Trigonal Cs3HF2 from first principles

Cs3HF2 was modelled from Na3HF2 (P-3m1) by replacing Na by Cs.

Method
We optimised the atoms and lattice with plane-wave r2SCAN in our DFT code, keeping the symmetry. We then ran the hybrid HSE06 (our DFT code) on the result. For comparison we relaxed it with PBEsol (VASP) and the machine-learned potential PET-MAD-S 1.6.

Computing times, on virtual CPUs of a shared AMD EPYC server
Method | k-points | One run
r2SCAN (our DFT code) | 7×7×3 | 25 s on 1 CPU
r2SCAN (VASP) | 7×7×3 | not given
PBEsol (VASP) | 7×7×3 | not given
LAK (VASP) | 7×7×3 | not given
MS0 (VASP) | 7×7×3 | not given
TPSSh (VASP) | 4×4×2 | not given
HSE06 (our DFT code) | 7×7×3 | 37 s on 2 CPUs
HSE06+BSE (VASP) | 8×8×3 | not given
PET-MAD-S 1.6 | n/a | under 1 s on 1 CPU
One run is the wall time to compute the 6-atom cell from scratch, at fixed geometry with those k-points, plus any analysis of its bands, orbitals and charges, which differs between methods. The time of a method with +BSE in its name includes its semilocal bands and screening, but not the run whose gap it borrows.

Structure
The crystal is trigonal (P-3m1). Its primitive cell in extended XYZ format, in Å:
6
Lattice="4.3156 0 0 -2.1578 3.7374 0 0 0 10.6399" pbc="T T T"
H 0 0 5.32
F 0 2.492 8.934
F 2.158 1.246 1.706
Cs 0 0 0
Cs 0 2.492 3.411
Cs 2.158 1.246 7.229

Properties
Property | Method and value
Band gap (eV) | r2SCAN gives 3.60, HSE06 gives 4.21, PBEsol gives 3.07
Formation energy (eV/atom) | r2SCAN gives −1.991, PBEsol gives −1.844, PET-MAD-S 1.6 gives −2.001
Volume per atom (Å³) | r2SCAN gives 28.60, PBEsol gives 27.60, PET-MAD-S 1.6 gives 28.55
Bulk modulus (GPa) | PET-MAD-S 1.6 gives 18
Harmonic-mean electron mass (m_e) | r2SCAN gives 0.513, HSE06 gives 0.494, PBEsol gives 0.484
Shear modulus (GPa) | PET-MAD-S 1.6 gives 10
Debye temperature from elasticity (K) | PET-MAD-S 1.6 gives 167
Highest TO phonon at Γ (cm⁻¹) | PBEsol gives 680, PET-MAD-S 1.6 gives 687

In r2SCAN the gap is indirect; the valence edge is mainly H s. Excitons were added by the Bethe-Salpeter equation (HSE06+BSE, in VASP), on PBEsol bands moved rigidly to the gap of HSE06. In tests, such excitons' binding energies lay up to 35% above those of published calculations. The ions are held still. In a polar crystal their screening weakens the real binding, at times severalfold if it is well under 1 eV. The equation's k-mesh and limited bands can put its refractive index 5% off, or 10% near the absorption edge. HSE06's gap is often 1 to 3 eV too narrow in a wide-gap crystal, and about 1 eV in a thin film, which puts the excitons too low by as much, and an index up to 15% too high. In HSE06+BSE, the lowest direct exciton's binding energy is 1.25 eV, the lowest bright exciton's energy is 3.37 eV and the mean refractive index at 589 nm is 1.77. The binding energy counts from the smallest direct gap, and that exciton is bright.

Stability
At 0 K, PBEsol finds no imaginary vibration at the zone centre.